Relaxed structures: InGaN2

In InGaN2, a fraction x of the N atoms was replaced by As. Every composition used one cell of 8 atoms with 4 of these sites, and the atoms and the lattice relaxed.

InGaAsN (Pmm2), relaxed in PBEsol (VASP):
{"group": "Pmm2", "cell": {"a": 3.423, "b": 3.897, "c": 5.565}, "sites": [["As", "1b", 0, 0.5, 0.7886], ["Ga", "1a", 0, 0, 0.049], ["In", "1d", 0.5, 0.5, 0.4276], ["N", "1c", 0.5, 0, 0.2347]]}
